Nb4AsP3 (Fdd2)

This crystal was built from Nb4AsP3 (Pmm2; itself made from NbP by substitution) by rearranging the P and As atoms into a pattern of space group Fdd2.

Structure relaxed by PBEsol in the program VASP. Relaxed separately: the machine-learned potential PET-OMAD-S.

Computing times, on virtual CPUs of a shared server
Method | k-points | One run
PBEsol (VASP) | 7×7×7 | 3.9 min on 8 CPUs
PET-OMAD-S | n/a | under 1 s on 1 CPU
One run is the wall time to compute the 16-atom cell from scratch, at fixed geometry with those k-points, plus any analysis of its bands, orbitals and charges, which differs between methods.

The formation energy's elemental references include orthorhombic P.

data_Nb4AsP3
_symmetry_space_group_name_H-M 'Fdd2'
_symmetry_Int_Tables_number 43
_cell_length_a 6.674
_cell_length_b 6.726
_cell_length_c 22.716
_cell_angle_alpha 90
_cell_angle_beta 90
_cell_angle_gamma 90
loop_
_atom_site_label
_atom_site_fract_x
_atom_site_fract_y
_atom_site_fract_z
P1 0.248 0.0001 0.0435
P2 0 0 0.4181
As1 0 0 0.9193
Nb1 0.0001 0.2447 0.5036
Nb2 0 0 0.1266
Nb3 0 0 0.6264

Property | Method and value
Formation energy (eV/atom) | PBEsol gives −1.007, PET-OMAD-S gives −1.002
Volume per atom (Å³) | PBEsol gives 15.93, PET-OMAD-S gives 15.98
Bulk modulus (GPa) | PET-OMAD-S gives 172

It has no band gap in PBEsol.

At 0 K, PET-OMAD-S finds no imaginary vibration in a supercell of 64 atoms. In PBEsol another ordering, of space group Pmm2, lies 4 meV/atom lower.